Monoclinic TaNb5S8 from first principles

This crystal was derived from Nb3S4 (P63/m) by replacing 16.7% of the Nb by Ta in an ordered pattern.

Structure relaxed by r2SCAN in the program VASP. Relaxed separately: PBEsol (GPAW) and the machine-learned potential PET-MAD-S 1.6.

Computing times, on virtual CPUs of a shared Intel Xeon server
Method | k-points | One run
r2SCAN (VASP) | 4×4×9 | not given
r2SCAN (GPAW) | 4×4×9 | 6.5 min on 8 CPUs
PBEsol (GPAW) | 4×4×9 | 2.5 min on 8 CPUs
rMS-RPBEl (VASP) | 4×4×9 | not given
PET-MAD-S 1.6 | n/a | under 1 s on 1 CPU
One run is the wall time to compute the 14-atom cell from scratch, at fixed geometry with those k-points, plus any analysis of its bands, orbitals and charges, which differs between methods.

The formation energy's elemental references include the S8 molecule. The density of states is a broadened average over interpolated bands, and can be 20% or more from the value at the Fermi level itself.

Property | Method and value
Formation energy (eV/atom) | r2SCAN gives −1.288, PBEsol gives −1.251, PET-MAD-S 1.6 gives −1.318
Volume per atom (Å³) | r2SCAN gives 19.40, PBEsol gives 18.72, PET-MAD-S 1.6 gives 19.47
Bulk modulus (GPa) | PET-MAD-S 1.6 gives 87
Density of states within 0.4 eV of E_F (states/eV per atom) | r2SCAN gives 0.41, PBEsol gives 0.39

It has no band gap in r2SCAN, and the states at the Fermi level are mainly Nb d.

At 0 K, PET-MAD-S 1.6 finds no imaginary vibration in a supercell of 56 atoms.

The crystal is monoclinic (Pm). Its primitive cell in extended XYZ format, in Å:
14
Lattice="9.6357 -0.0106 0 -4.827 8.335 0 0 0 3.3836" pbc="T T T"
S -0.007 5.547 0.846
S 4.81 2.767 2.538
S 1.957 2.384 0.846
S 2.862 5.932 2.538
S -1.109 2.884 2.538
S 5.922 5.437 0.846
S 6.563 0.481 0.846
S -1.776 7.877 2.538
Ta 4.142 0.941 0.846
Nb 0.669 7.381 2.538
Nb 1.262 4.035 2.538
Nb 3.55 4.288 0.846
Nb 6.759 3.097 0.846
Nb -1.943 5.221 2.538